Relaxed structures: YbAuIn

Films of YbAuIn with (10-10) faces were cut to different thicknesses. Each has the bulk's composition, and bare surfaces. The in-plane lattice was held at the bulk's, and all atoms relaxed.

YbAuIn (P-62m), relaxed in r2SCAN:
{"group": "P-62m", "cell": {"a": 7.846, "c": 3.871}, "sites": [["Au", "1a", 0, 0, 0], ["Au", "2d", "1/3", "2/3", 0.5], ["In", "3g", 0, 0.7355, 0.5], ["Yb", "3f", 0, 0.403, 0]]}

YbAuIn (P-62m), relaxed in PBEsol:
{"group": "P-62m", "cell": {"a": 7.784, "c": 3.825}, "sites": [["Au", "1a", 0, 0, 0], ["Au", "2d", "1/3", "2/3", 0.5], ["In", "3g", 0, 0.7347, 0.5], ["Yb", "3f", 0, 0.4027, 0]]}

The (10-10) surface of YbAuIn (P-62m), 6.7 Å film, relaxed in r2SCAN:
9
Lattice="7.8469 0 0 0 3.8709 0 0 0 18.4282" pbc="T T F"
Yb 5.561 0 6.642
Au 0.047 1.935 7.13
In 2.883 1.935 7.197
Yb 0.796 0 9.214
Au 3.804 0 9.214
In 5.881 1.935 9.214
In 2.883 1.935 11.231
Au 0.047 1.935 11.298
Yb 5.561 0 11.786

The (10-10) surface of YbAuIn (P-62m), 6.7 Å film, relaxed in PBEsol:
9
Lattice="7.7838 0 0 0 3.8246 0 0 0 18.4282" pbc="T T F"
Yb 5.524 0 6.657
Au 0.043 1.912 7.133
In 2.854 1.912 7.219
Yb 0.778 0 9.214
Au 3.778 0 9.214
In 5.844 1.912 9.214
In 2.854 1.912 11.21
Au 0.043 1.912 11.295
Yb 5.524 0 11.771

The (10-10) surface of YbAuIn (P-62m), 13.5 Å film, relaxed in r2SCAN:
18
Lattice="7.8469 0 0 0 3.8709 0 0 0 25.1688" pbc="T T F"
Yb 5.564 0 6.595
Au 0.053 1.935 7.121
In 2.897 1.935 7.066
Au 3.851 0 9.132
Yb 0.789 0 9.211
In 5.926 1.935 9.264
In 2.898 1.935 10.971
Au 0.002 1.935 11.438
Yb 5.484 0 11.936
Yb 1.561 0 13.233
Au 3.925 1.935 13.731
In 6.822 1.935 14.198
In 2.003 1.935 15.905
Yb 4.712 0 15.957
Au 7.774 0 16.037
Au 3.976 1.935 18.048
In 6.821 1.935 18.103
Yb 1.641 0 18.574

The (10-10) surface of YbAuIn (P-62m), 13.5 Å film, relaxed in PBEsol:
18
Lattice="7.7838 0 0 0 3.8246 0 0 0 25.1688" pbc="T T F"
Yb 5.537 0 6.639
Au 0.048 1.912 7.149
In 2.865 1.912 7.132
Yb 0.776 0 9.235
Au 3.826 0 9.16
In 5.891 1.912 9.289
In 2.864 1.912 10.988
Au -0.001 1.912 11.454
Yb 5.437 0 11.935
Yb 1.546 0 13.234
Au 3.891 1.912 13.715
In 6.756 1.912 14.181
Yb 4.668 0 15.933
In 1.999 1.912 15.88
Au 7.718 0 16.009
Au 3.94 1.912 18.02
In 6.757 1.912 18.037
Yb 1.645 0 18.53

The (10-10) surface of YbAuIn (P-62m), 20.2 Å film, relaxed in r2SCAN:
27
Lattice="7.8469 0 0 0 3.8709 0 0 0 31.9095" pbc="T T F"
Yb 5.569 0 6.576
Au 0.06 1.935 7.091
In 2.898 1.935 7.062
Au 3.86 0 9.124
Yb 0.787 0 9.185
In 5.938 1.935 9.243
In 2.892 1.935 10.949
Au 0.007 1.935 11.422
Yb 5.49 0 11.915
Yb 1.571 0 13.226
Au 3.92 1.935 13.704
In 6.805 1.935 14.157
Yb 4.677 0 15.955
Au 7.835 0 15.955
In 2.057 1.935 15.955
In 6.805 1.935 17.752
Au 3.92 1.935 18.205
Yb 1.571 0 18.684
Yb 5.49 0 19.995
Au 0.007 1.935 20.487
In 2.892 1.935 20.961
Yb 0.787 0 22.725
In 5.938 1.935 22.666
Au 3.86 0 22.786
Au 0.06 1.935 24.819
In 2.898 1.935 24.848
Yb 5.569 0 25.333

The (10-10) surface of YbAuIn (P-62m), 20.2 Å film, relaxed in PBEsol:
27
Lattice="7.7838 0 0 0 3.8246 0 0 0 31.9095" pbc="T T F"
Yb 5.544 0 6.644
Au 0.056 1.912 7.146
In 2.871 1.912 7.151
Yb 0.776 0 9.235
Au 3.836 0 9.175
In 5.903 1.912 9.294
In 2.86 1.912 10.993
Au 0.003 1.912 11.464
Yb 5.442 0 11.942
Yb 1.556 0 13.251
Au 3.886 1.912 13.719
In 6.743 1.912 14.167
Yb 4.639 0 15.955
Au 7.77 0 15.955
In 2.047 1.912 15.955
In 6.743 1.912 17.742
Au 3.886 1.912 18.19
Yb 1.556 0 18.658
Yb 5.442 0 19.968
Au 0.003 1.912 20.446
In 2.86 1.912 20.917
In 5.903 1.912 22.615
Yb 0.776 0 22.674
Au 3.836 0 22.735
Au 0.056 1.912 24.764
In 2.871 1.912 24.758
Yb 5.544 0 25.266
